Relaxed structures: TaMo3S8

In TaMo3S8, one S atom in 24 (site 1 of 4) was replaced by P, Cl or As. All runs used one cell of 36 atoms, in which the atoms and the lattice relaxed.

P substituting for S (site 1 of 4) in TaMo3S8 (P-6m2), 1 in 24, relaxed in r2SCAN+D3(BJ) (VASP):
{"group": "P31m", "cell": {"a": 5.562, "c": 24.535}, "sites": [["Mo", "1a", 0, 0, 0.2508], ["Mo", "1a", 0, 0, 0.7496], ["Mo", "2b", "1/3", "2/3", 0.2509], ["Mo", "2b", "1/3", "2/3", 0.7497], ["Mo", "3c", 0, 0.6667, 0.5001], ["P", "1a", 0, 0, 0.9341], ["S", "1a", 0, 0, 0.0647], ["S", "1a", 0, 0, 0.4374], ["S", "1a", 0, 0, 0.5629], ["S", "2b", "1/3", "2/3", 0.0647], ["S", "2b", "1/3", "2/3", 0.4374], ["S", "2b", "1/3", "2/3", 0.5629], ["S", "2b", "1/3", "2/3", 0.9345], ["S", "3c", 0, 0.6665, 0.6869], ["S", "3c", 0, 0.6666, 0.1881], ["S", "3c", 0, 0.6667, 0.3136], ["S", "3c", 0, 0.6672, 0.8124], ["Ta", "3c", 0, 0.6671, 0.9991]]}

P substituting for S (site 1 of 4) in TaMo3S8 (P-6m2), 1 in 24, relaxed in PBE+D3(BJ) (VASP):
{"group": "P31m", "cell": {"a": 5.521, "c": 24.007}, "sites": [["Mo", "1a", 0, 0, 0.2505], ["Mo", "1a", 0, 0, 0.75], ["Mo", "2b", "1/3", "2/3", 0.2505], ["Mo", "2b", "1/3", "2/3", 0.7502], ["Mo", "3c", 0, 0.6667, 0.5002], ["P", "1a", 0, 0, 0.9308], ["S", "1a", 0, 0, 0.0664], ["S", "1a", 0, 0, 0.4356], ["S", "1a", 0, 0, 0.5649], ["S", "2b", "1/3", "2/3", 0.0667], ["S", "2b", "1/3", "2/3", 0.4356], ["S", "2b", "1/3", "2/3", 0.5649], ["S", "2b", "1/3", "2/3", 0.9322], ["S", "3c", 0, 0.6663, 0.6855], ["S", "3c", 0, 0.6667, 0.3151], ["S", "3c", 0, 0.6667, 0.1859], ["S", "3c", 0, 0.6679, 0.8148], ["Ta", "3c", 0, 0.6666, 0.999]]}

Cl substituting for S (site 1 of 4) in TaMo3S8 (P-6m2), 1 in 24, relaxed in r2SCAN+D3(BJ) (VASP):
{"group": "P31m", "cell": {"a": 5.55, "c": 24.589}, "sites": [["Cl", "1a", 0, 0, 0.9337], ["Mo", "1a", 0, 0, 0.2506], ["Mo", "1a", 0, 0, 0.7488], ["Mo", "2b", "1/3", "2/3", 0.2505], ["Mo", "2b", "1/3", "2/3", 0.7488], ["Mo", "3c", 0, "2/3", 0.4996], ["S", "1a", 0, 0, 0.0643], ["S", "1a", 0, 0, 0.4369], ["S", "1a", 0, 0, 0.5624], ["S", "2b", "1/3", "2/3", 0.0662], ["S", "2b", "1/3", "2/3", 0.4369], ["S", "2b", "1/3", "2/3", 0.5624], ["S", "2b", "1/3", "2/3", 0.9364], ["S", "3c", 0, 0.6664, 0.8116], ["S", "3c", 0, 0.6666, 0.3133], ["S", "3c", 0, 0.6667, 0.6861], ["S", "3c", 0, 0.6669, 0.1879], ["Ta", "3c", 0, 0.6619, 0.0017]]}

Cl substituting for S (site 1 of 4) in TaMo3S8 (P-6m2), 1 in 24, relaxed in PBE+D3(BJ) (VASP):
{"group": "P31m", "cell": {"a": 5.514, "c": 24.101}, "sites": [["Cl", "1a", 0, 0, 0.9324], ["Mo", "1a", 0, 0, 0.2507], ["Mo", "1a", 0, 0, 0.7486], ["Mo", "2b", "1/3", "2/3", 0.2506], ["Mo", "2b", "1/3", "2/3", 0.7485], ["Mo", "3c", 0, 0.6667, 0.4995], ["S", "1a", 0, 0, 0.0669], ["S", "1a", 0, 0, 0.4351], ["S", "1a", 0, 0, 0.564], ["S", "2b", "1/3", "2/3", 0.0685], ["S", "2b", "1/3", "2/3", 0.4351], ["S", "2b", "1/3", "2/3", 0.564], ["S", "2b", "1/3", "2/3", 0.9346], ["S", "3c", 0, 0.6661, 0.813], ["S", "3c", 0, 0.6666, 0.3151], ["S", "3c", 0, 0.6668, 0.6841], ["S", "3c", 0, 0.6669, 0.1862], ["Ta", "3c", 0, 0.6624, 0.0019]]}

As substituting for S (site 1 of 4) in TaMo3S8 (P-6m2), 1 in 24, relaxed in r2SCAN+D3(BJ) (VASP):
{"group": "P31m", "cell": {"a": 5.557, "c": 24.669}, "sites": [["As", "1a", 0, 0, 0.9274], ["Mo", "1a", 0, 0, 0.2516], ["Mo", "1a", 0, 0, 0.748], ["Mo", "2b", "1/3", "2/3", 0.2515], ["Mo", "2b", "1/3", "2/3", 0.7479], ["Mo", "3c", 0, 0.6667, 0.4998], ["S", "1a", 0, 0, 0.0656], ["S", "1a", 0, 0, 0.4373], ["S", "1a", 0, 0, 0.5622], ["S", "2b", "1/3", "2/3", 0.0666], ["S", "2b", "1/3", "2/3", 0.4373], ["S", "2b", "1/3", "2/3", 0.5622], ["S", "2b", "1/3", "2/3", 0.9374], ["S", "3c", 0, 0.6666, 0.314], ["S", "3c", 0, 0.6667, 0.8105], ["S", "3c", 0, 0.6667, 0.6855], ["S", "3c", 0, 0.6667, 0.1891], ["Ta", "3c", 0, 0.6672, 0.0018]]}

As substituting for S (site 1 of 4) in TaMo3S8 (P-6m2), 1 in 24, relaxed in PBE+D3(BJ) (VASP):
{"group": "P31m", "cell": {"a": 5.511, "c": 24.191}, "sites": [["As", "1a", 0, 0, 0.9234], ["Mo", "1a", 0, 0, 0.2516], ["Mo", "1a", 0, 0, 0.7479], ["Mo", "2b", "1/3", "2/3", 0.2515], ["Mo", "2b", "1/3", "2/3", 0.7479], ["Mo", "3c", 0, 0.6667, 0.4997], ["S", "1a", 0, 0, 0.068], ["S", "1a", 0, 0, 0.4355], ["S", "1a", 0, 0, 0.5639], ["S", "2b", "1/3", "2/3", 0.0691], ["S", "2b", "1/3", "2/3", 0.4355], ["S", "2b", "1/3", "2/3", 0.5639], ["S", "2b", "1/3", "2/3", 0.9353], ["S", "3c", 0, 0.6666, 0.6837], ["S", "3c", 0, 0.6666, 0.3157], ["S", "3c", 0, 0.6668, 0.1873], ["S", "3c", 0, 0.667, 0.8122], ["Ta", "3c", 0, 0.6668, 0.0023]]}
